Relaxed structures: La2Pd4As3P

In La2Pd4As3P, one Pd atom in 16 (site 1 of 3) was replaced by Ag or Au. All runs used one cell of 40 atoms, in which the atoms and the lattice relaxed.

La2Pd4As3P (P-4m2), relaxed in r2SCAN+SOC:
{"group": "P-4m2", "cell": {"a": 4.446, "c": 9.767}, "sites": [["As", "1c", 0.5, 0.5, 0.5], ["As", "2g", 0, 0.5, 0.8664], ["La", "2g", 0, 0.5, 0.2548], ["P", "1d", 0, 0, 0.5], ["Pd", "1a", 0, 0, 0], ["Pd", "1b", 0.5, 0.5, 0], ["Pd", "2g", 0, 0.5, 0.6098]]}

La2Pd4As3P (P-4m2), relaxed in HSE06:
{"group": "P-4m2", "cell": {"a": 4.418, "c": 9.771}, "sites": [["As", "1c", 0.5, 0.5, 0.5], ["As", "2g", 0, 0.5, 0.8666], ["La", "2g", 0, 0.5, 0.2549], ["P", "1d", 0, 0, 0.5], ["Pd", "1a", 0, 0, 0], ["Pd", "1b", 0.5, 0.5, 0], ["Pd", "2g", 0, 0.5, 0.6106]]}

La2Pd4As3P (P-4m2), relaxed in HISS:
{"group": "P-4m2", "cell": {"a": 4.412, "c": 9.75}, "sites": [["As", "1c", 0.5, 0.5, 0.5], ["As", "2g", 0, 0.5, 0.8665], ["La", "2g", 0, 0.5, 0.2545], ["P", "1d", 0, 0, 0.5], ["Pd", "1a", 0, 0, 0], ["Pd", "1b", 0.5, 0.5, 0], ["Pd", "2g", 0, 0.5, 0.6099]]}

Ag substituting for Pd (site 1 of 3) in La2Pd4As3P (P-4m2), 1 in 16, relaxed in r2SCAN:
{"group": "I-4m2", "cell": {"a": 8.904, "c": 19.595}, "sites": [["Ag", "2a", 0, 0, 0], ["As", "8h", 0.2497, 0.2503, 0.25], ["As", "8i", 0, 0.2496, 0.4333], ["As", "8i", 0, 0.2566, 0.9314], ["La", "8i", 0, 0.2498, 0.6271], ["La", "8i", 0, 0.2522, 0.1288], ["P", "2c", 0, 0.5, 0.25], ["P", "2d", 0, 0.5, 0.75], ["P", "4e", 0, 0, 0.2504], ["Pd", "2b", 0, 0, 0.5], ["Pd", "4f", 0, 0.5, 0.0018], ["Pd", "8g", 0.2498, 0.2498, 0], ["Pd", "8i", 0, 0.2498, 0.305], ["Pd", "8i", 0, 0.25, 0.8038]]}

Ag substituting for Pd (site 1 of 3) in La2Pd4As3P (P-4m2), 1 in 16, relaxed in PBEsol:
{"group": "I-4m2", "cell": {"a": 8.791, "c": 19.469}, "sites": [["Ag", "2a", 0, 0, 0], ["As", "8h", 0.2497, 0.2503, 0.25], ["As", "8i", 0, 0.2495, 0.4334], ["As", "8i", 0, 0.2563, 0.9318], ["La", "8i", 0, 0.2496, 0.6275], ["La", "8i", 0, 0.2517, 0.1288], ["P", "2c", 0, 0.5, 0.25], ["P", "2d", 0, 0.5, 0.75], ["P", "4e", 0, 0, 0.2504], ["Pd", "2b", 0, 0, 0.5], ["Pd", "4f", 0, 0.5, 0.0016], ["Pd", "8g", 0.2499, 0.2499, 0], ["Pd", "8i", 0, 0.2498, 0.306], ["Pd", "8i", 0, 0.25, 0.805]]}

Ag substituting for Pd (site 1 of 3) in La2Pd4As3P (P-4m2), 1 in 16, relaxed in r2SCAN+SOC:
{"group": "I-4m2", "cell": {"a": 8.903, "c": 19.597}, "sites": [["Ag", "2a", 0, 0, 0], ["As", "8h", 0.2497, 0.2503, 0.25], ["As", "8i", 0, 0.2496, 0.4332], ["As", "8i", 0, 0.2565, 0.9314], ["La", "8i", 0, 0.2498, 0.6272], ["La", "8i", 0, 0.2522, 0.1288], ["P", "2c", 0, 0.5, 0.25], ["P", "2d", 0, 0.5, 0.75], ["P", "4e", 0, 0, 0.2504], ["Pd", "2b", 0, 0, 0.5], ["Pd", "4f", 0, 0.5, 0.0018], ["Pd", "8g", 0.2499, 0.2499, 0], ["Pd", "8i", 0, 0.2498, 0.305], ["Pd", "8i", 0, 0.25, 0.8038]]}

Ag substituting for Pd (site 1 of 3) in La2Pd4As3P (P-4m2), 1 in 16, relaxed in HSE06:
{"group": "I-4m2", "cell": {"a": 8.849, "c": 19.602}, "sites": [["Ag", "2a", 0, 0, 0], ["As", "8h", 0.2496, 0.2504, 0.25], ["As", "8i", 0, 0.2496, 0.4335], ["As", "8i", 0, 0.2571, 0.9314], ["La", "8i", 0, 0.2498, 0.6272], ["La", "8i", 0, 0.2522, 0.129], ["P", "2c", 0, 0.5, 0.25], ["P", "2d", 0, 0.5, 0.75], ["P", "4e", 0, 0, 0.2505], ["Pd", "2b", 0, 0, 0.5], ["Pd", "4f", 0, 0.5, 0.0016], ["Pd", "8g", 0.2494, 0.2494, 0], ["Pd", "8i", 0, 0.2497, 0.3055], ["Pd", "8i", 0, 0.2501, 0.8041]]}

Ag substituting for Pd (site 1 of 3) in La2Pd4As3P (P-4m2), 1 in 16, relaxed in HISS:
{"group": "I-4m2", "cell": {"a": 8.835, "c": 19.573}, "sites": [["Ag", "2a", 0, 0, 0], ["As", "8h", 0.2495, 0.2505, 0.25], ["As", "8i", 0, 0.2497, 0.4335], ["As", "8i", 0, 0.2569, 0.9312], ["La", "8i", 0, 0.2499, 0.627], ["La", "8i", 0, 0.2522, 0.1289], ["P", "2c", 0, 0.5, 0.25], ["P", "2d", 0, 0.5, 0.75], ["P", "4e", 0, 0, 0.2505], ["Pd", "2b", 0, 0, 0.5], ["Pd", "4f", 0, 0.5, 0.0016], ["Pd", "8g", 0.2494, 0.2494, 0], ["Pd", "8i", 0, 0.2497, 0.3052], ["Pd", "8i", 0, 0.2501, 0.8036]]}

Au substituting for Pd (site 1 of 3) in La2Pd4As3P (P-4m2), 1 in 16, relaxed in r2SCAN:
{"group": "I-4m2", "cell": {"a": 8.915, "c": 19.546}, "sites": [["As", "8h", 0.2499, 0.2501, 0.75], ["As", "8i", 0, 0.2496, 0.4326], ["As", "8i", 0, 0.2562, 0.9325], ["Au", "2a", 0, 0, 0], ["La", "8i", 0, 0.2492, 0.6276], ["La", "8i", 0, 0.2512, 0.1279], ["P", "2c", 0, 0.5, 0.25], ["P", "2d", 0, 0.5, 0.75], ["P", "4e", 0, 0, 0.2497], ["Pd", "2b", 0, 0, 0.5], ["Pd", "4f", 0, 0.5, 0.0018], ["Pd", "8g", 0.246, 0.246, 0.5], ["Pd", "8i", 0, 0.2497, 0.8045], ["Pd", "8i", 0, 0.2498, 0.3043]]}

Au substituting for Pd (site 1 of 3) in La2Pd4As3P (P-4m2), 1 in 16, relaxed in PBEsol:
{"group": "I-4m2", "cell": {"a": 8.801, "c": 19.431}, "sites": [["As", "8h", 0.25, 0.25, 0.75], ["As", "8i", 0, 0.2495, 0.4329], ["As", "8i", 0, 0.2566, 0.9327], ["Au", "2a", 0, 0, 0], ["La", "8i", 0, 0.249, 0.6278], ["La", "8i", 0, 0.2511, 0.1282], ["P", "2c", 0, 0.5, 0.25], ["P", "2d", 0, 0.5, 0.75], ["P", "4e", 0, 0, 0.2498], ["Pd", "2b", 0, 0, 0.5], ["Pd", "4f", 0, 0.5, 0.0017], ["Pd", "8g", 0.2471, 0.2471, 0.5], ["Pd", "8i", 0, 0.2498, 0.8055], ["Pd", "8i", 0, 0.2499, 0.3054]]}

Au substituting for Pd (site 1 of 3) in La2Pd4As3P (P-4m2), 1 in 16, relaxed in r2SCAN+SOC:
{"group": "I-4m2", "cell": {"a": 8.914, "c": 19.545}, "sites": [["As", "8h", 0.2499, 0.2501, 0.75], ["As", "8i", 0, 0.2497, 0.4325], ["As", "8i", 0, 0.2557, 0.9326], ["Au", "2a", 0, 0, 0], ["La", "8i", 0, 0.2492, 0.6277], ["La", "8i", 0, 0.2511, 0.1278], ["P", "2c", 0, 0.5, 0.25], ["P", "2d", 0, 0.5, 0.75], ["P", "4e", 0, 0, 0.2497], ["Pd", "2b", 0, 0, 0.5], ["Pd", "4f", 0, 0.5, 0.0018], ["Pd", "8g", 0.2458, 0.2458, 0.5], ["Pd", "8i", 0, 0.2496, 0.8046], ["Pd", "8i", 0, 0.2498, 0.3043]]}

Au substituting for Pd (site 1 of 3) in La2Pd4As3P (P-4m2), 1 in 16, relaxed in HSE06:
{"group": "I-4m2", "cell": {"a": 8.857, "c": 19.557}, "sites": [["As", "8h", 0.2499, 0.2501, 0.25], ["As", "8i", 0, 0.2496, 0.433], ["As", "8i", 0, 0.2563, 0.9324], ["Au", "2a", 0, 0, 0], ["La", "8i", 0, 0.2491, 0.6276], ["La", "8i", 0, 0.2516, 0.1282], ["P", "2c", 0, 0.5, 0.25], ["P", "2d", 0, 0.5, 0.75], ["P", "4e", 0, 0, 0.2499], ["Pd", "2b", 0, 0, 0.5], ["Pd", "4f", 0, 0.5, 0.0015], ["Pd", "8g", 0.2475, 0.2475, 0.5], ["Pd", "8i", 0, 0.2497, 0.8047], ["Pd", "8i", 0, 0.2498, 0.3049]]}

Au substituting for Pd (site 1 of 3) in La2Pd4As3P (P-4m2), 1 in 16, relaxed in HISS:
{"group": "I-4m2", "cell": {"a": 8.843, "c": 19.526}, "sites": [["As", "8h", 0.2499, 0.2501, 0.25], ["As", "8i", 0, 0.2497, 0.433], ["As", "8i", 0, 0.2558, 0.9323], ["Au", "2a", 0, 0, 0], ["La", "8i", 0, 0.2491, 0.6274], ["La", "8i", 0, 0.2517, 0.1281], ["P", "2c", 0, 0.5, 0.25], ["P", "2d", 0, 0.5, 0.75], ["P", "4e", 0, 0, 0.25], ["Pd", "2b", 0, 0, 0.5], ["Pd", "4f", 0, 0.5, 0.0013], ["Pd", "8g", 0.2475, 0.2475, 0.5], ["Pd", "8i", 0, 0.2496, 0.8044], ["Pd", "8i", 0, 0.2497, 0.3046]]}
